Cd2Si2SbAs3 (C2)

Cd2Si2SbAs3 was modelled from CdSiAs2 (I-42d) by replacing 25% of the As by Sb in an ordered pattern.

How was it computed?
Structure relaxed by HSE06 in the program VASP. Relaxed separately: r2SCAN (VASP) and the machine-learned potential SevenNet-l3i5.

Computing times, on virtual CPUs of a shared Intel Xeon server
Method | k-points | One run
HSE06 (VASP) | 2×2×2 | not given
r2SCAN (VASP) | 6×6×6 | not given
GLLB-SC (GPAW) | 6×6×6 | 4.4 min on 2 CPUs
HSE12 (VASP) | 3×3×3 | not given
SevenNet-l3i5 | n/a | under 1 s on 1 CPU
One run is the wall time to compute the 8-atom cell from scratch, at fixed geometry with those k-points, plus any analysis of its bands, orbitals and charges, which differs between methods. Semilocal runs correct the energies, forces and stresses of HSE06 (VASP) and HSE12 (VASP) for a coarse k-mesh, and a single run's time leaves them out.

Spin-orbit coupling is left out of the properties listed below, though the crystal holds Sb. The HSE06 k-mesh is coarse, which can put its gap about 0.1 eV off.

Where are the atoms?
The crystal is monoclinic (C2). Its primitive cell in POSCAR format:
Cd2Si2SbAs3
1.0
-3.086 2.9949 5.6295
2.9712 -2.9949 5.568
3.086 2.9949 -5.6295
Si Sb As Cd
2 1 3 2
Direct
0.2348 0.7564 0.5005
0.4941 0.4936 0.9784
0.5902 0.625 0.4652
0.3712 0.8331 0.9542
0.1607 0.125 0.5357
0.8712 0.4169 0.0381
0.7585 0.2331 0.5025
0.0194 0.0169 0.0254

What does the calculation predict?
Property | HSE06 | r2SCAN | SevenNet-l3i5
Band gap (eV) | 1.17 | 0.74 | n/a
Formation energy (eV/atom) | −0.141 | −0.132 | −0.070
Volume per atom (Å³) | 25.39 | 25.49 | 26.33
Bulk modulus (GPa) | 64 | 63 | 51
Harmonic-mean electron mass (m_e) | n/a | 0.073 | n/a
Harmonic-mean hole mass (m_e) | n/a | 0.13 | n/a

In HSE06 the gap is direct; the valence edge is mainly As p and Sb p; the conduction edge is mainly As s, Cd s and Si s. PBEsol in the program VASP disagrees on the band gap, giving 0.32 eV.

What is known of its stability?
At 0 K, PBEsol in the program VASP finds no imaginary vibration at the zone centre. Its HSE06 energy of mixing from CdSiAs2 and CdSiSb2 in the I-42d structure is +16 meV/atom.